Crystal record: Ca4Mg6ZnIn3 (P1)

This crystal was built from Ca2Mg3Zn2 (C2/m) by replacing 75% of the Zn by In in an ordered pattern.

Method
We optimised the atoms and lattice with plane-wave r2SCAN. For comparison we relaxed it with the hybrid HSE06 and PBEsol.

Computing times, on virtual CPUs of a shared AMD EPYC server
Method | k-points | One run
r2SCAN | 6×5×4 | 3.5 min on 2 CPUs
PBEsol | 6×5×4 | 3 min on 1 CPU
HSE06 | 6×5×4 | 3.6 min on 8 CPUs
One run is the wall time to compute the 14-atom cell from scratch, at fixed geometry with those k-points, plus any analysis of its bands, orbitals and charges, which differs between methods.

HSE06 tends to make a metal's bands too wide and its moments too large, so a GGA is often nearer to measurement. The density of states is a broadened average over interpolated bands, and can be 20% or more from the value at the Fermi level itself.

Properties
Formation energy (eV/atom): r2SCAN gives −0.274, HSE06 gives −0.242, PBEsol gives −0.243
Volume per atom (Å³): r2SCAN gives 26.43, HSE06 gives 26.91, PBEsol gives 25.82
Density of states within 0.4 eV of E_F (states/eV per atom): r2SCAN gives 0.49, HSE06 gives 0.44, PBEsol gives 0.54

It has no band gap in r2SCAN. It has none in HSE06 either. r2SCAN+D4 in a DFT program has no result, as its dispersion term jumps near this geometry.

Stability
At 0 K, the machine-learned potential PET-MAD-S 1.6 finds no imaginary vibration in a supercell of 56 atoms.

Structure
The crystal is triclinic, P1 (No. 1), with a = 6.071 Å, b = 7.831 Å, c = 8.956 Å, α = 115.2°, β = 95.9°, γ = 101.0°. Its sites are Mg (0.013, 0.002, 0.005), (0.501, 0.491, 0.491), (0.971, 0.740, 0.170), (0.454, 0.211, 0.642), (0.039, 0.267, 0.835), (0.531, 0.793, 0.349); Ca (0.416, 0.713, 0.944), (0.919, 0.210, 0.430), (0.585, 0.291, 0.064), (0.077, 0.783, 0.567); In (0.142, 0.433, 0.212), (0.635, 0.923, 0.720), (0.855, 0.566, 0.787); Zn (0.363, 0.076, 0.283).